Magnetic moments of Na4Cr3FeO8 (C2)

The starting structure is that of Li4Cr3AlO8 (C2), with Al replaced by Fe, and Li replaced by Na.

VASP relaxed the atoms and the lattice in PBE+U, with PBE PAW potentials (O, Na_pv, Cr_pv, Fe_pv), a 520 eV cutoff, Gaussian smearing of 0.05 eV, U = 3.7 eV on Cr d, U = 5.3 eV on Fe d and 4×4×5 k-points along the computed cell's own vectors. r2SCAN was run once at that geometry, with no U, from the same starting spins. Its potential for Cr has the 3p shell in the core. The spins are collinear and spin–orbit coupling is left out, so no moment has an orbital part. An atom's moment is the part within a sphere round it, so the atoms' moments needn't add up to the cell's. In a test, such moments on V to Ni lay typically 0.2 to 0.4 μB from measured ordered moments. In a test, a search of spin orders like the one below ended with antiparallel spins for three in four known antiferromagnets, and with parallel ones for seven in eight ferromagnets.

Computing times, on virtual CPUs of a shared Intel Xeon server
Method | k-points | Work | Runs | Total CPU time
PBE+U (VASP) | 4×4×5 | 1 cell of 16 atoms, relaxed | 6 | 71 min
r2SCAN (VASP) | 4×4×5 | 1 cell of 16 atoms, fixed geometry | 1 | 28 min
A total includes any relaxation, mostly from another method's geometry, and further runs for band edges, spin states, other properties or references, whose cells and meshes can differ.

The relaxed crystal lies within 0.1 Å of the higher symmetry C2/m. In a test of crystals so near a higher symmetry, about one in twenty had stopped over 1 meV per atom short of its minimum. The PBE+U formation energy is against the pure elements, each relaxed by the same method but with no U on Cr or Fe. It includes the fitted corrections of Wang et al. (2021) that the Materials Project uses: −0.687 eV for each O, −1.999 eV for each Cr and −2.256 eV for each Fe. In a test on known compounds, such values lay typically 0.05 eV per atom from measured enthalpies, and over 0.18 in one case of ten. It doesn't show whether the crystal is stable against other compounds.

The crystal is monoclinic (C2). Its 16-atom cell in extended XYZ format, in Å:
16
Lattice="5.6709 -3.036 0.1165 5.6709 3.036 0.1165 -1.7306 0 4.9767" pbc="T T T"
O 9.744 -0.005 1.546
O -0.133 -0.005 3.663
O 5.525 -0.007 3.789
O 4.087 -0.007 1.421
O 3.212 1.513 3.903
O 3.217 -1.502 3.905
O 6.399 1.513 1.306
O 6.394 -1.502 1.304
Na 8.506 1.517 0.175
Na 1.105 1.517 5.035
Na 7.639 0.001 2.668
Na 1.972 0.001 2.542
Cr 4.806 -1.524 2.605
Cr 5.671 0.008 0.116
Cr 4.806 1.508 2.605
Fe 5.671 -3.028 0.116

Spin moments in μB, in the same order of atoms:
PBE+U: 0.09 0.09 0.01 0.01 0.09 0.11 0.09 0.11 0.00 0.00 0.00 0.00 −2.94 −2.94 2.92 4.27
r2SCAN: 0.11 0.11 0.00 0.00 0.11 0.12 0.11 0.12 0.00 0.00 0.00 0.00 −2.87 −2.86 2.85 4.11

Property | Method and value
Net spin moment of the 16-atom cell | PBE+U gives 2.00 μB, r2SCAN gives 2.00 μB
Formation energy | PBE+U gives −2.149 eV/atom
Volume | PBE+U gives 10.79 Å³ per atom

In PBE+U the state given has antiparallel spins that don't cancel, and a gap at the computed k-points. Its spins started with sizes of 4 μB on Cr and 5 μB on Fe. The crystal was first relaxed from a start with parallel spins, and two other patterns of signs were then tried at that geometry. The lower lay 15 meV per atom of Cr or Fe below the first state, so it was relaxed in its turn and is the one given. The first had parallel spins, with a net moment of 14.00 μB for this cell. An order that wasn't tried may lie lower. The relaxation kept the symmetry of the atoms and their starting spins. Any distortions of under 0.02 Å were then averaged out.